Computed properties of TlPbBr3 (R3c)

The starting structure is a calculated one from the Alexandria database (agm002201540).

Method
The geometry is from r2SCAN (our DFT code, 500 eV cutoff) under symmetry constraints. Single-point runs followed with the hybrid HSE06 (VASP). Values from PBEsol (our DFT code) follow a separate relaxation.

Computing times, on virtual CPUs of a shared AMD EPYC server
Method | k-points | One run
r2SCAN (our DFT code) | 4×4×4 | 58 s on 1 CPU
PBEsol (our DFT code) | 4×4×4 | 27 s on 1 CPU
r2SCAN+rVV10 (our DFT code) | 4×4×4 | 25 s on 1 CPU
HSE06 (VASP) | 2×2×2 | not given
HSEsol (VASP) | 2×2×2 | not given
One run is the wall time to compute the 10-atom cell from scratch, at fixed geometry with those k-points, plus any analysis of its bands, orbitals and charges, which differs between methods.

Spin-orbit coupling is left out of the properties listed below, though the crystal holds Pb and Tl. The formation energy's elemental references include the Br2 molecule.

Structure
The crystal is trigonal (R3c). Its primitive cell in extended XYZ format, in Å:
10
Lattice="4.0677 2.3485 6.764 -4.0677 2.3485 6.764 0 -4.697 6.764" pbc="T T T"
Br -1.482 -1.834 7.76
Br -0.847 2.2 7.76
Br 2.329 -0.366 7.76
Br -3.22 -0.148 11.142
Br 1.739 -2.715 11.142
Br 1.482 2.863 11.142
Tl 0 0 0.046
Tl 0 0 10.192
Pb 0 0 16.025
Pb 0 0 5.879

Tl has 6 Br at 3.36 to 3.39 Å; Pb has 6 Br at 3.02 to 3.03 Å.

Stability
At 0 K, r2SCAN finds no imaginary vibration at the zone centre.

Properties
Property | r2SCAN | HSE06 | PBEsol
Band gap (eV) | 2.88 | 3.22 | 2.34
Formation energy (eV/atom) | −1.135 | n/a | −0.969
Volume per atom (Å³) | 38.77 | n/a | 37.39
Mean static permittivity | 21.5 | n/a | 19.1
Bulk modulus (GPa) | n/a | n/a | 21
Harmonic-mean electron mass (m_e) | n/a | n/a | 0.794

In r2SCAN the valence edge is mainly Br p and Pb s; the conduction edge is mainly Pb p. LDA in the program VASP disagrees on the harmonic-mean electron mass, giving 1.116 m_e. r2SCAN+rVV10 in our DFT code disagrees on the harmonic-mean electron mass, giving 1.057 m_e.